Relaxed structures: Ga3Al2As5

In Ga3Al2As5, one Ga atom in 9 (site 1 of 3) was replaced by Si or Zn. All runs used one cell of 30 atoms, in which the atoms and the lattice relaxed.

Si substituting for Ga (site 1 of 3) in Ga3Al2As5 (Cm), 1 in 9, relaxed in r2SCAN (VASP):
30
Lattice="0.0202 -6.9646 -0.0063 6.0644 -3.4998 -0.0117 -2.0446 1.1814 16.2569" pbc="T T T"
Si 0.009 -0.006 0.045
As 0.002 -4.681 0.781
As 4.076 -4.626 0.775
As 2.003 -1.155 0.77
Ga 4.062 -4.639 3.247
Ga 2 -1.154 3.243
Ga 0.006 -4.661 3.253
As 2.036 -5.799 4.031
As -0.002 -2.327 4.037
As 4.022 -2.321 4.04
Al 2.026 -5.802 6.496
Al -0.003 -2.317 6.501
Al 4.029 -2.325 6.506
As 4.043 -6.964 7.294
As 2.012 -3.481 7.3
As -0.012 0.008 7.3
Ga 4.048 -6.966 9.754
Ga 2.016 -3.485 9.76
Ga -0.006 0.004 9.765
As -0.009 -4.641 10.571
As 4.037 -4.635 10.565
As 2.02 -1.165 10.573
Al -0.005 -4.631 13.018
Al 4.031 -4.643 13.012
Al 1.997 -1.151 13.023
As 2.01 -5.791 13.782
As -0.021 -2.307 13.788
As 4.018 -2.317 13.881
Ga 2.028 -5.793 16.22
Ga -0.011 -2.323 16.226

Si substituting for Ga (site 1 of 3) in Ga3Al2As5 (Cm), 1 in 9, relaxed in PBEsol (VASP) (doubtful: it relaxed to a cell whose proportions differ from the given one's by over 8%):
30
Lattice="0.0204 -6.9617 -0.0068 6.0625 -3.4985 -0.0125 -2.0455 1.1822 16.2507" pbc="T T T"
Si 0.008 -0.005 0.051
As 0.002 -4.674 0.783
As 4.07 -4.627 0.776
As 2.003 -1.155 0.774
Ga 4.06 -4.636 3.244
Ga 2 -1.154 3.244
Ga 0.005 -4.659 3.25
As 2.035 -5.795 4.024
As -0.003 -2.326 4.03
As 4.02 -2.319 4.033
Al 2.025 -5.799 6.49
Al -0.004 -2.315 6.496
Al 4.027 -2.323 6.501
As 4.041 -6.96 7.294
As 2.01 -3.479 7.3
As -0.013 0.008 7.302
Ga 4.049 -6.964 9.749
Ga 2.017 -3.485 9.755
Ga -0.003 0.002 9.763
As -0.007 -4.64 10.562
As 4.037 -4.634 10.556
As 2.022 -1.166 10.564
Al -0.009 -4.629 13.013
Al 4.028 -4.637 13.006
Al 1.996 -1.15 13.017
As 2.007 -5.787 13.778
As -0.023 -2.304 13.784
As 4.014 -2.314 13.881
Ga 2.023 -5.79 16.212
Ga -0.013 -2.317 16.219

Zn substituting for Ga (site 1 of 3) in Ga3Al2As5 (Cm), 1 in 9, relaxed in r2SCAN (VASP):
30
Lattice="-0.0011 -6.9476 -0.0123 6.0151 -3.4728 -0.0246 -2.0552 1.1865 16.3294" pbc="T T T"
Ga 4.006 -6.941 0.009
Ga 1.998 -3.474 0.021
As 0.002 -4.649 0.796
As 4.026 -4.624 0.784
As 2 -1.155 0.793
Ga -0.023 -4.605 3.226
Ga 3.975 -4.626 3.214
Ga 1.987 -1.147 3.227
As 1.979 -5.782 4.062
As -0.019 -2.297 4.074
As 3.999 -2.309 4.055
Al 1.976 -5.775 6.517
Al -0.027 -2.299 6.529
Al 3.984 -2.3 6.511
As 3.986 -6.935 7.309
As 1.983 -3.459 7.321
As -0.024 0.014 7.339
Ga 3.979 -6.934 9.77
Ga 1.978 -3.454 9.783
Ga -0.032 0.019 9.8
As -0.022 -4.614 10.602
As 3.984 -4.622 10.59
As 1.977 -1.141 10.607
Al -0.047 -4.618 13.071
Al 3.975 -4.598 13.059
Al 1.982 -1.144 13.079
As 3.983 -2.299 13.849
As 1.973 -5.77 13.863
As -0.033 -2.298 13.875
Zn 3.955 -2.284 16.297

Zn substituting for Ga (site 1 of 3) in Ga3Al2As5 (Cm), 1 in 9, relaxed in PBEsol (VASP) (doubtful: it relaxed to a cell whose proportions differ from the given one's by over 8%):
30
Lattice="-0.0015 -6.9449 -0.0136 6.0122 -3.4712 -0.0272 -2.0596 1.1891 16.313" pbc="T T T"
Ga 4.004 -6.94 0.012
Ga 1.999 -3.472 0.026
As 0.002 -4.654 0.79
As 4.03 -4.62 0.776
As 1.992 -1.15 0.786
Ga -0.021 -4.604 3.219
Ga 3.975 -4.624 3.206
Ga 1.99 -1.149 3.22
As 1.979 -5.781 4.048
As 3.999 -2.309 4.042
As -0.017 -2.297 4.061
Al 1.972 -5.771 6.504
Al -0.03 -2.296 6.518
Al 3.98 -2.298 6.499
As 3.982 -6.931 7.301
As 1.98 -3.457 7.315
As -0.026 0.015 7.334
Ga 3.972 -6.928 9.758
Ga 1.972 -3.449 9.772
Ga -0.038 0.022 9.79
As -0.027 -4.609 10.588
As 3.976 -4.617 10.575
As 1.97 -1.138 10.593
Al 3.966 -4.592 13.044
Al -0.054 -4.613 13.058
Al 1.975 -1.14 13.065
As 3.975 -2.295 13.847
As 1.966 -5.764 13.855
As -0.039 -2.294 13.868
Zn 3.946 -2.278 16.282
